Relaxed structures: AlNbO4

In AlNbO4, a fraction x of the Nb atoms was replaced by Ta. Every composition used one cell of 24 atoms with 4 of these sites, and the atoms and the lattice relaxed.

AlNbO4 (Cmmm), relaxed in r2SCAN (VASP):
{"group": "Cmmm", "cell": {"a": 6.378, "b": 6.491, "c": 2.986}, "sites": [["Al", "2a", 0, 0, 0], ["Nb", "2c", 0, 0.5, 0.5], ["O", "4h", 0.1917, 0, 0.5], ["O", "4i", 0, 0.2981, 0]]}

Al4TaNb3O16 (Immm), relaxed in PBEsol (VASP):
{"group": "Immm", "cell": {"a": 6.383, "b": 6.513, "c": 11.909}, "sites": [["Al", "4i", 0, 0, 0.1252], ["Al", "4i", 0, 0, 0.3754], ["Nb", "2b", 0, 0.5, 0.5], ["Nb", "4j", 0, 0.5, 0.2504], ["O", "4e", 0.1924, 0, 0], ["O", "4f", 0.1913, 0, 0.5], ["O", "8l", 0, 0.2985, 0.1249], ["O", "8l", 0, 0.2992, 0.3749], ["O", "8m", 0.1923, 0, 0.2503], ["Ta", "2d", 0, 0.5, 0]]}

Al2TaNbO8 (Cmmm), relaxed in r2SCAN (VASP):
{"group": "Cmmm", "cell": {"a": 6.381, "b": 6.492, "c": 5.978}, "sites": [["Al", "4k", 0, 0, 0.2495], ["Nb", "2c", 0, 0.5, 0.5], ["O", "4g", 0.1913, 0, 0], ["O", "4h", 0.1919, 0, 0.5], ["O", "8n", 0, 0.2981, 0.2498], ["Ta", "2b", 0, 0.5, 0]]}

Al2TaNbO8 (Cmmm), relaxed in PBEsol (VASP):
{"group": "Cmmm", "cell": {"a": 6.385, "b": 6.514, "c": 5.959}, "sites": [["Al", "4k", 0, 0, 0.2497], ["Nb", "2c", 0, 0.5, 0.5], ["O", "4g", 0.1915, 0, 0], ["O", "4h", 0.1923, 0, 0.5], ["O", "8n", 0, 0.2988, 0.2501], ["Ta", "2b", 0, 0.5, 0]]}

Al4Ta3NbO16 (Immm), relaxed in PBEsol (VASP):
{"group": "Immm", "cell": {"a": 6.388, "b": 6.516, "c": 11.925}, "sites": [["Al", "4i", 0, 0, 0.1254], ["Al", "4i", 0, 0, 0.3752], ["Nb", "2b", 0, 0.5, 0.5], ["O", "4e", 0.1925, 0, 0], ["O", "4f", 0.1915, 0, 0.5], ["O", "8l", 0, 0.2984, 0.1249], ["O", "8l", 0, 0.299, 0.3749], ["O", "8m", 0.1916, 0, 0.2503], ["Ta", "2d", 0, 0.5, 0], ["Ta", "4j", 0, 0.5, 0.2504]]}
